Computed properties of CdZnBr2I2 (Pmm2)

CdZnBr2I2 was derived from CdHgBr2I2 (Pmm2; itself made from HgI2 by substitution) by replacing Hg by Zn.

The geometry is from PBE+D3(BJ) (VASP, 450 eV cutoff) under symmetry constraints. Single-point runs followed with G0W0@LDA (ABINIT). Values from the machine-learned potential PET-OMAD-S+D3(BJ) follow a separate relaxation.

Computing times, on virtual CPUs of a shared server
Method | k-points | One run
PBE+D3(BJ) (VASP) | 6×6×2 | not given
r2SCAN+D4 (VASP) | 6×6×2 | not given
HSE06@PBE (GPAW) | 4×4×1 | 48 s on 2 CPUs
G0W0@LDA (ABINIT) | 3×3×1 | not given
PET-OMAD-S+D3(BJ) | n/a | under 1 s on 1 CPU
One run is the wall time to compute the 6-atom cell from scratch, at fixed geometry with those k-points, plus any analysis of its bands, orbitals and charges, which differs between methods.

The G0W0@LDA gap is rough, as its k-mesh is coarse. Spin-orbit coupling is left out of the properties listed below, though the crystal holds I. The formation energy's elemental references include the Br2 molecule and the I2 molecule.

data_CdZnBr2I2
_symmetry_space_group_name_H-M 'Pmm2'
_symmetry_Int_Tables_number 25
_cell_length_a 4.111
_cell_length_b 4.147
_cell_length_c 12.017
_cell_angle_alpha 90
_cell_angle_beta 90
_cell_angle_gamma 90
loop_
_atom_site_label
_atom_site_fract_x
_atom_site_fract_y
_atom_site_fract_z
Br1 0.5 0 0.6215
Br2 0.5 0 0.1435
Cd1 0.5 0.5 0.0071
I1 0 0.5 0.8509
I2 0 0.5 0.372
Zn1 0 0 0.505

Property | Method and value
Band gap (eV) | PBE+D3(BJ) gives 1.94, G0W0@LDA gives 3.41
Formation energy (eV/atom) | PBE+D3(BJ) gives −0.919, PET-OMAD-S+D3(BJ) gives −0.919
Volume per atom (Å³) | PBE+D3(BJ) gives 34.14, PET-OMAD-S+D3(BJ) gives 31.41
Mean static permittivity | PBE+D3(BJ) gives 8.0

In PBE+D3(BJ) the gap is indirect; the valence edge is mainly I p.

At 0 K, PBE+D3(BJ) finds no imaginary vibration at the zone centre, though PBE+D3(BJ) in the program Quantum ESPRESSO finds a vibration that is very soft or unstable.